Relaxed structures: Nb2AsP

Films of Nb2AsP with (100) faces were cut to different thicknesses. Each has the bulk's composition, and bare surfaces. Indices refer to the conventional cell of the ordered crystal (Imm2). On the tetragonal axes of the simpler crystal in which P and As aren't told apart, (100) is of the type {100}. The in-plane lattice was held at the bulk's, and all atoms relaxed.

Nb2AsP (Imm2), relaxed in LDA (GPAW):
{"group": "Imm2", "cell": {"a": 3.335, "b": 3.377, "c": 11.379}, "sites": [["As", "2a", 0, 0, 0.0828], ["Nb", "2a", 0, 0, 0.4961], ["Nb", "2b", 0, 0.5, 0.2547], ["P", "2b", 0, 0.5, 0.8324]]}

The (100) surface of Nb2AsP (Imm2), 5.0 Å film, relaxed in LDA (GPAW):
12
Lattice="11.3787 0 0 0 3.3772 0 0 0 16.3416" pbc="T T F"
As 6.746 1.689 6.384
P 3.909 0 6.636
Nb 8.708 0 6.552
Nb 11.016 1.689 6.569
As 0.829 0 8.171
Nb 5.797 0 8.171
Nb 2.941 1.689 8.171
P 9.304 1.689 8.171
P 3.909 0 9.706
Nb 8.708 0 9.79
Nb 11.016 1.689 9.773
As 6.746 1.689 9.957

The (100) surface of Nb2AsP (Imm2), 6.7 Å film, relaxed in LDA (GPAW):
16
Lattice="11.3787 0 0 0 3.3772 0 0 0 18.0125" pbc="T T F"
P 3.908 0 6.424
As 6.819 1.689 6.406
Nb 10.974 1.689 6.668
Nb 8.728 0 6.787
Nb 2.885 1.689 7.946
Nb 5.702 0 8.03
As 0.844 0 8.118
P 9.432 1.689 8.446
P 3.743 0 9.567
As 6.533 1.689 9.894
Nb 0.013 1.689 9.983
Nb 8.575 0 10.067
Nb 3.039 1.689 11.225
Nb 5.285 0 11.345
As 1.13 0 11.606
P 9.597 1.689 11.589

The (100) surface of Nb2AsP (Imm2), 8.4 Å film, relaxed in LDA (GPAW):
20
Lattice="11.3787 0 0 0 3.3772 0 0 0 19.6833" pbc="T T F"
As 6.798 1.689 6.42
P 3.813 0 6.585
Nb 8.732 0 6.612
Nb 11.021 1.689 6.556
As 0.894 0 8.081
Nb 5.683 0 8.08
Nb 2.932 1.689 8.181
P 9.434 1.689 8.271
P 3.858 0 9.842
Nb 8.527 0 9.842
As 6.573 1.689 9.842
Nb 11.35 1.689 9.842
P 9.434 1.689 11.412
Nb 2.932 1.689 11.502
As 0.894 0 11.602
Nb 5.683 0 11.604
P 3.813 0 13.098
Nb 8.732 0 13.071
Nb 11.021 1.689 13.128
As 6.798 1.689 13.263

The (100) surface of Nb2AsP (Imm2), 10.0 Å film, relaxed in LDA (GPAW):
24
Lattice="11.3787 0 0 0 3.3772 0 0 0 21.3541" pbc="T T F"
As 6.794 1.689 6.398
P 3.853 0 6.531
Nb 10.993 1.689 6.611
Nb 8.724 0 6.681
As 0.883 0 8.093
Nb 5.702 0 8.053
Nb 2.928 1.689 8.095
P 9.4 1.689 8.339
P 3.832 0 9.758
As 6.607 1.689 9.822
Nb 11.341 1.689 9.861
Nb 8.573 0 9.972
Nb 2.883 1.689 11.382
As 0.917 0 11.532
Nb 5.651 0 11.493
P 9.521 1.689 11.596
P 3.711 0 13.015
Nb 8.617 0 13.26
Nb 0.013 1.689 13.301
As 6.572 1.689 13.261
Nb 5.303 0 14.743
Nb 3.034 1.689 14.673
P 9.543 1.689 14.823
As 1.105 0 14.956
